Cubic TiRuRhMg from first principles

This crystal was modelled from TiRuRhIn (F-43m) by replacing In by Mg.

Our DFT code relaxed the cell in r2SCAN, with our DFT code's soft PAW datasets, plane waves to 500 eV, Gaussian smearing of 0.1 eV. A copy was also relaxed with PBEsol (our DFT code) and the machine-learned potential PET-MAD-S 1.6.

Computing times, on virtual CPUs of a shared Intel Xeon server
Method | k-points | One run
r2SCAN (our DFT code) | 10×10×10 | 54 s on 1 CPU
PBEsol (our DFT code) | 10×10×10 | 26 s on 1 CPU
r2SCAN-L (VASP) | 10×10×10 | not given
revTPSS (VASP) | 10×10×10 | not given
HSE06 (our DFT code) | 8×8×8 | 83 s on 2 CPUs
PET-MAD-S 1.6 | n/a | under 1 s on 1 CPU
One run is the wall time to compute the 4-atom cell from scratch, at fixed geometry with those k-points, plus any analysis of its bands, orbitals and charges, which differs between methods.

The plasma energy is the unscreened one, from the bands' slopes on the Fermi surface, which was sampled on a fine grid of its own, and not on the k-mesh. It is not the plasmon's energy, which is shifted by transitions between bands. Among metals that have been measured, Drude fits to optical data mostly come within 10% of such values for simple and noble metals. They are up to about 40% lower for transition metals and their compounds, and lower still for strongly correlated ones. The resistivity is only the part that phonons cause in a perfect, ordered crystal, by the Boltzmann equation with harmonic phonons and no thermal expansion. In tests, half of 74 compounds measured 1.1 to 2 times r2SCAN's value, or 1.2 to 2.1 times PBEsol's, in part from their defects. A quarter measured more, carbides often several times as much, and a few about a third less than was computed.

Cubic, F-43m (No. 216), with a = 6.141 Å
Ti 4a (0, 0, 0)
Ru 4c (1/4, 1/4, 1/4)
Rh 4d (1/4, 1/4, 3/4)
Mg 4b (0, 0, 1/2)

Property | r2SCAN | PBEsol | PET-MAD-S 1.6
Formation energy (eV/atom) | −0.597 | −0.509 | −0.646
Volume per atom (Å³) | 14.47 | 14.26 | 14.49
Resistivity from phonons at 300 K (mean over directions), in μΩ cm | 11.3 | 11.9 | n/a
Drude plasma energy (mean over directions), in eV | 5.62 | 5.44 | n/a

It has no band gap in r2SCAN. It has none in HSE06 either.

At 0 K, r2SCAN finds no imaginary vibration in a supercell of 256 atoms.